Relaxed structures: Ta4GeSi

The outermost plane of Ge on both faces of a (101) film of Ta4GeSi was replaced by Ti, Pd or Pb. The film has 24 atoms in its cell. They relaxed, at the in-plane lattice that an earlier step gave it.

A (101) film of Ta4GeSi, about 8 Å thick, relaxed in PBEsol:
24
Lattice="6.1567 0 0 0 8.0046 0 0 0 19.6378" pbc="T T F"
Ge 0.031 7.131 6.516
Si 3.129 3.092 6.692
Ta 4.086 0.639 6.797
Ta 1.115 4.637 6.772
Ta 0.996 1.585 7.313
Ta 3.984 5.529 7.328
Ta 5.141 3.06 8.432
Ta 2.083 7.137 8.43
Si 3.043 1.562 8.898
Ge 6.12 5.581 8.86
Ta 2.14 3.957 9.143
Ta 5.157 8.002 9.141
Ta 0.999 1.469 10.497
Ta 4.016 5.514 10.495
Si 3.114 7.909 10.74
Ge 0.037 3.89 10.778
Ta 4.073 2.334 11.208
Ta 1.016 6.411 11.206
Ta 2.172 3.942 12.31
Ta 5.16 7.886 12.324
Ta 2.071 0.827 12.84
Ta 5.042 4.834 12.866
Si 3.028 6.379 12.946
Ge 6.126 2.34 13.121

A (101) film of Ta4GeSi, about 8 Å thick, with Ti for the outermost Ge, relaxed in PBEsol:
24
Lattice="6.1567 0 0 0 8.0046 0 0 0 19.6049" pbc="T T F"
Ti 0.182 7.037 6.39
Ta 3.925 0.465 6.727
Ta 0.909 4.426 6.726
Si 3.119 3.094 6.769
Ta 4.037 5.585 7.213
Ta 0.976 1.539 7.331
Ta 5.154 3.136 8.475
Ta 2.127 7.161 8.485
Ge 6.145 5.668 8.742
Si 3.048 1.595 8.85
Ta 5.138 0.037 9.066
Ta 2.06 3.967 9.186
Ta 4.097 5.504 10.419
Ta 1.019 1.43 10.539
Si 3.109 7.876 10.755
Ge 0.011 3.803 10.863
Ta 4.03 2.31 11.119
Ta 1.003 6.335 11.13
Ta 5.18 7.932 12.274
Ta 2.12 3.886 12.392
Si 3.037 6.377 12.835
Ta 2.231 1.001 12.878
Ta 5.247 5.045 12.879
Ti 5.974 2.434 13.215

A (101) film of Ta4GeSi, about 8 Å thick, with Pd for the outermost Ge, relaxed in PBEsol:
24
Lattice="6.1567 0 0 0 8.0046 0 0 0 19.6049" pbc="T T F"
Pd 6.13 7.146 6.647
Ta 3.886 0.506 6.733
Si 3.148 3.077 6.699
Ta 1.06 4.592 6.732
Ta 1.053 1.6 7.3
Ta 3.929 5.489 7.31
Ta 5.172 3.115 8.412
Ta 2.122 7.159 8.479
Ge 6.125 5.621 8.818
Si 3.072 1.579 8.865
Ta 5.129 0.043 9.13
Ta 2.12 3.953 9.138
Ta 1.028 1.424 10.475
Ta 4.037 5.518 10.467
Si 3.085 7.893 10.74
Ge 0.032 3.85 10.787
Ta 4.035 2.312 11.126
Ta 0.985 6.357 11.192
Ta 2.227 3.982 12.295
Ta 5.103 7.871 12.305
Ta 2.27 0.961 12.872
Ta 5.097 4.879 12.873
Si 3.009 6.394 12.906
Pd 0.026 2.325 12.958

A (101) film of Ta4GeSi, about 8 Å thick, with Pb for the outermost Ge, relaxed in PBEsol:
24
Lattice="6.1567 0 0 0 8.0046 0 0 0 19.6049" pbc="T T F"
Pb 0.112 7.187 5.975
Ta 3.8 0.512 6.735
Si 3.185 3.076 6.721
Ta 1.141 4.546 6.747
Ta 1.024 1.633 7.318
Ta 3.908 5.523 7.309
Ta 5.161 3.075 8.464
Ta 2.049 7.135 8.489
Ge 6.09 5.592 8.776
Si 3.024 1.564 8.898
Ta 5.169 0.059 9.017
Ta 2.116 3.948 9.157
Ta 4.041 5.524 10.448
Ta 0.988 1.407 10.588
Si 3.133 7.907 10.707
Ge 0.066 3.879 10.829
Ta 4.108 2.336 11.116
Ta 0.996 6.396 11.141
Ta 2.248 3.949 12.296
Ta 5.132 7.838 12.287
Ta 2.356 0.954 12.87
Ta 5.016 4.926 12.858
Si 2.971 6.395 12.884
Pb 6.045 2.284 13.63
